Relaxed structures: WVS4

In WVS4, one S atom in 16 (next to 3 W) was replaced by P or Sb. All runs used one cell of 24 atoms, in which the atoms and the lattice relaxed.

P substituting for S (next to 3 W) in WVS4 (P-6m2), 1 in 16, spin-polarized, relaxed in PBE+D3(BJ) (VASP):
{"group": "P3m1", "cell": {"a": 6.312, "c": 11.667}, "sites": [["P", "1a", 0, 0, 0.8607], ["S", "1a", 0, 0, 0.1327], ["S", "1b", "1/3", "2/3", 0.3762], ["S", "1b", "1/3", "2/3", 0.6283], ["S", "3d", 0.002, 0.501, 0.1329], ["S", "3d", 0.3305, 0.1652, 0.6283], ["S", "3d", 0.3345, 0.1673, 0.3756], ["S", "3d", 0.5002, 0.0005, 0.8643], ["V", "1a", 0, 0, 0.4999], ["V", "3d", 0.5001, 0.0002, 0.5023], ["W", "1b", "1/3", "2/3", 0.9982], ["W", "3d", 0.3327, 0.1663, 0.9979]]}

Sb substituting for S (next to 3 W) in WVS4 (P-6m2), 1 in 16, spin-polarized, relaxed in PBE+D3(BJ) (VASP):
{"group": "P3m1", "cell": {"a": 6.309, "c": 11.849}, "sites": [["S", "1a", 0, 0, 0.1355], ["S", "1b", "1/3", "2/3", 0.3754], ["S", "1b", "1/3", "2/3", 0.625], ["S", "3d", 0.001, 0.5005, 0.8723], ["S", "3d", 0.3322, 0.1661, 0.6225], ["S", "3d", 0.3351, 0.1675, 0.3754], ["S", "3d", 0.5002, 0.0004, 0.1373], ["Sb", "1a", 0, 0, 0.8247], ["V", "1a", 0, 0, 0.4964], ["V", "3d", 0.0021, 0.501, 0.5004], ["W", "1b", "1/3", "2/3", 0.0048], ["W", "3d", 0.3325, 0.1662, 0.0049]]}
